Relaxed structures: CO

The crystal structure of CO was changed from P213 to zinc blende, wurtzite or rocksalt. The composition was held, and the atoms and the lattice relaxed within each structure's symmetry.

CO (P213), relaxed in rev-vdW-DF2 (VASP):
{"group": "P2_13", "cell": {"a": 5.523}, "sites": [["C", "4a", 0.2126, 0.7126, 0.7874], ["O", "4a", 0.1681, 0.1681, 0.1681]]}

CO (P213), relaxed in optPBE-vdW (VASP):
{"group": "P2_13", "cell": {"a": 5.52}, "sites": [["C", "4a", 0.2121, 0.7121, 0.7879], ["O", "4a", 0.1683, 0.1683, 0.1683]]}

CO (P213), relaxed in LDA (GPAW):
{"group": "P2_13", "cell": {"a": 5.118}, "sites": [["C", "4a", 0.212, 0.712, 0.788], ["O", "4a", 0.1605, 0.1605, 0.1605]]}

CO (P213), relaxed in r2SCAN+rVV10 (VASP):
{"group": "P2_13", "cell": {"a": 5.356}, "sites": [["C", "4a", 0.2117, 0.7117, 0.7883], ["O", "4a", 0.1659, 0.1659, 0.1659]]}

CO (F-43m), unstable to distortion according to a learned potential, relaxed in rev-vdW-DF2 (VASP):
{"group": "F-43m", "cell": {"a": 4.346}, "sites": [["C", "4a", 0, 0, 0], ["O", "4d", 0.25, 0.25, 0.75]]}

CO (F-43m), unstable to distortion according to a learned potential, relaxed in optPBE-vdW (VASP):
{"group": "F-43m", "cell": {"a": 4.391}, "sites": [["C", "4a", 0, 0, 0], ["O", "4d", 0.25, 0.25, 0.75]]}

CO (F-43m), unstable to distortion according to a learned potential, relaxed in r2SCAN+rVV10 (VASP):
{"group": "F-43m", "cell": {"a": 4.326}, "sites": [["C", "4a", 0, 0, 0], ["O", "4d", 0.25, 0.25, 0.75]]}

CO (F-43m), unstable to distortion according to a learned potential, relaxed in LDA (SIESTA):
{"group": "F-43m", "cell": {"a": 4.271}, "sites": [["C", "4a", 0, 0, 0], ["O", "4d", 0.25, 0.25, 0.75]]}

CO (Fm-3m), unstable to distortion according to a learned potential, relaxed in rev-vdW-DF2 (VASP):
{"group": "Fm-3m", "cell": {"a": 3.965}, "sites": [["C", "4a", 0, 0, 0], ["O", "4b", 0, 0, 0.5]]}

CO (Fm-3m), unstable to distortion according to a learned potential, relaxed in optPBE-vdW (VASP):
{"group": "Fm-3m", "cell": {"a": 4.011}, "sites": [["C", "4a", 0, 0, 0], ["O", "4b", 0, 0, 0.5]]}

CO (Fm-3m), unstable to distortion according to a learned potential, relaxed in LDA (GPAW):
{"group": "Fm-3m", "cell": {"a": 3.877}, "sites": [["C", "4a", 0, 0, 0], ["O", "4b", 0, 0, 0.5]]}

CO (Fm-3m), unstable to distortion according to a learned potential, relaxed in r2SCAN+rVV10 (VASP):
{"group": "Fm-3m", "cell": {"a": 3.948}, "sites": [["C", "4a", 0, 0, 0], ["O", "4b", 0, 0, 0.5]]}
